BaSrFe4Se8 (P4/m)

BaSrFe4Se8 was built from BaFe2Se4 (I4/m) by replacing 50% of the Ba by Sr in an ordered pattern.

r2SCAN: meta-GGA DFT (VASP), gave the structure
HSE06: hybrid DFT (VASP), at the r2SCAN geometry

Computing times, on virtual CPUs of a shared Intel Xeon server
Method | k-points | One run
r2SCAN (VASP) | 6×4×4 | not given
r2SCAN (GPAW) | 6×4×4 | 12 min on 8 CPUs
LAK (VASP) | 6×4×4 | not given
TM (VASP) | 6×4×4 | not given
HSE06 (VASP) | 6×4×4 | not given
PBEsol+DMFT (w2dynamics) | 6×4×4 | not given
One run is the wall time to compute the 14-atom cell from scratch, at fixed geometry with those k-points, plus any analysis of its bands, orbitals and charges, which differs between methods. HSE06 (VASP) takes its exact exchange from every second k-point along each axis. DMFT's k-points and times are for primitive cells, which can have fewer atoms, and one run covers its bands and all the iterations of its loop.

A machine-learned potential finds that this structure, once disturbed, distorts and gains at least 19 meV per atom. r2SCAN tends to overstate a metal's moments. HSE06 tends to make a metal's bands too wide and its moments too large, so a GGA is often nearer to measurement. The density of states is a broadened average over interpolated bands, and can be 20% or more from the value at the Fermi level itself. Bulk BaSrFe4Se8 was computed with parallel spins. At its relaxed geometry under PBEsol, one antiparallel start ends about 145 meV per magnetic atom lower, so the moment, gap and stability given are not the ground state's. That test may not hold for r2SCAN, which finds much larger moments.

Formation energy (eV/atom): r2SCAN gives −0.833
Spin moment per atom (μB): r2SCAN gives 0.86, HSE06 gives 0.86
Volume per atom (Å³): r2SCAN gives 25.04
Density of states within 0.4 eV of E_F (states/eV per atom): r2SCAN gives 0.48, HSE06 gives 0.32

It has no band gap in r2SCAN, and the states at the Fermi level are mainly Se p and Fe d. It has none in HSE06 either. PBEsol in the program VASP disagrees on the spin moment per atom, giving 0.13 μB. Local-orbital PBEsol in the program GPAW disagrees on the density of states within 0.4 eV of E_F, giving 0.81 states/eV per atom. r2SCAN-L in the program VASP has no result, as it failed a test of convergence. Dynamical mean-field theory (PBEsol+DMFT in w2dynamics; U = 6.6 eV and J = 0.82 eV on Fe d; a static U of 3 eV on Se p) describes the paramagnet at 600 K. Such results depend on U and J, and some true Mott insulators stay metals. The paramagnet is a bad metal, in which d electrons of Fe scatter too strongly to form quasiparticles, so it has no mass enhancement. It has unscreened d moments of up to 2.3 μB.

At 0 K, the machine-learned potential SevenNet-0 finds it unstable, with imaginary vibration at the zone centre (down to 41i cm⁻¹).

The crystal is tetragonal (P4/m). Its primitive cell in extended XYZ format, in Å:
14
Lattice="0 0 -5.3835 0 8.0688 0 8.0688 0 0" pbc="T T T"
Fe 0 4.034 -4.039
Fe 4.034 0 -1.345
Fe 4.034 0 -4.039
Fe 0 4.034 -1.345
Se 2.875 1.54 0
Se 7.042 5.65 -2.692
Se 1.027 2.418 -2.692
Se 5.194 6.529 0
Se 1.54 5.194 0
Se 5.65 1.027 -2.692
Se 2.418 7.042 -2.692
Se 6.529 2.875 0
Sr 0 0 0
Ba 4.034 4.034 -2.692